Relaxed structures: Sr2ZnMoO6

One point defect at a time was put into Sr2ZnMoO6: O vacancy (6-fold site); O vacancy (4-fold site); Sr vacancy. The perfect cell has 30 atoms. Its lattice was held, and the atoms relaxed.

A neutral O vacancy (6-fold site) in Sr2ZnMoO6 (I4/m), 30-atom cell, spin-polarized, relaxed in r2SCAN:
29
Lattice="5.5619 0 0 0 -5.5619 0 2.781 2.781 -12.0302" pbc="T T T"
Mo 2.78 -2.784 -11.963
O 7.137 -1.219 -12.002
O 3.985 1.213 -12.002
O 2.78 -2.784 -10.06
Sr 5.561 -2.784 -10.026
Sr 2.78 -0.003 -10.011
O 5.561 -0.003 -9.957
Zn 2.78 -2.784 -7.968
O 6.648 -1.58 -8.012
O 3.99 -1.094 -8.028
Mo 5.561 -0.003 -8.03
O 7.132 1.088 -8.028
O 4.474 1.575 -8.012
O 5.561 -0.003 -6.101
Sr 5.561 -2.784 -5.985
Sr 2.78 -0.003 -6.011
O 2.78 -2.784 -5.909
Zn 5.561 -0.003 -4.069
O 3.922 -4.343 -3.993
O 1.223 -3.925 -3.953
Mo 2.78 -2.784 -3.965
O 4.337 -1.643 -3.953
O 1.638 -1.224 -3.993
O 2.78 -2.784 -2.094
Sr 2.78 -0.003 -2.064
Sr 5.561 -2.784 -1.915
O 1.445 -4.441 -0.285
O 4.115 -1.127 -0.285
Zn 2.78 -2.784 -0.023

A neutral O vacancy (6-fold site) in Sr2ZnMoO6 (I4/m), 30-atom cell, spin-polarized, relaxed in PBEsol:
29
Lattice="5.5325 0 0 0 -5.5325 0 2.7663 2.7663 -12.0023" pbc="T T T"
O 7.135 -1.211 -11.992
O 3.929 1.206 -11.992
Mo 2.765 -2.769 -11.906
O 2.765 -2.769 -10.041
Sr 5.532 -2.769 -9.953
Sr 2.765 -0.003 -9.957
O 5.532 -0.003 -9.967
O 6.611 -1.596 -8.006
O 3.953 -1.083 -8.025
Mo 5.532 -0.003 -8.013
O 7.11 1.077 -8.025
O 4.452 1.591 -8.006
Zn 2.765 -2.769 -7.914
O 5.532 -0.003 -6.089
Sr 5.532 -2.769 -5.962
Sr 2.765 -0.003 -5.99
O 2.765 -2.769 -5.887
Zn 5.532 -0.003 -4.069
O 3.894 -4.342 -3.973
O 1.637 -1.196 -3.973
O 1.195 -3.895 -3.931
Mo 2.765 -2.769 -3.945
O 4.336 -1.642 -3.931
O 2.765 -2.769 -2.064
Sr 2.765 -0.003 -2.087
Sr 5.532 -2.769 -1.934
O 1.443 -4.44 -0.316
O 4.088 -1.098 -0.316
Zn 2.765 -2.769 -0.02

A neutral Sr vacancy in Sr2ZnMoO6 (I4/m), 30-atom cell, spin-polarized, relaxed in r2SCAN:
{"group": "I-4", "cell": {"a": 5.562, "c": 24.06}, "sites": [["Mo", "2a", 0, 0, 0], ["Mo", "4e", 0, 0, 0.3268], ["O", "4e", 0, 0, 0.0792], ["O", "4e", 0, 0, 0.2523], ["O", "4e", 0, 0, 0.4194], ["O", "8g", 0.1919, 0.2855, 0.9992], ["O", "8g", 0.2241, 0.2536, 0.3368], ["O", "8g", 0.233, 0.2413, 0.6611], ["Sr", "2c", 0, 0.5, 0.25], ["Sr", "4f", 0, 0.5, 0.085], ["Sr", "4f", 0, 0.5, 0.5886], ["Zn", "2b", 0, 0, 0.5], ["Zn", "4e", 0, 0, 0.1665]]}

A neutral Sr vacancy in Sr2ZnMoO6 (I4/m), 30-atom cell, spin-polarized, relaxed in PBEsol:
{"group": "I-4", "cell": {"a": 5.533, "c": 24.005}, "sites": [["Mo", "2a", 0, 0, 0], ["Mo", "4e", 0, 0, 0.3288], ["O", "4e", 0, 0, 0.0793], ["O", "4e", 0, 0, 0.2536], ["O", "4e", 0, 0, 0.4175], ["O", "8g", 0.1892, 0.2894, 0.9991], ["O", "8g", 0.2219, 0.2611, 0.3364], ["O", "8g", 0.2312, 0.2477, 0.6613], ["Sr", "2c", 0, 0.5, 0.25], ["Sr", "4f", 0, 0.5, 0.0852], ["Sr", "4f", 0, 0.5, 0.5881], ["Zn", "2b", 0, 0, 0.5], ["Zn", "4e", 0, 0, 0.1676]]}
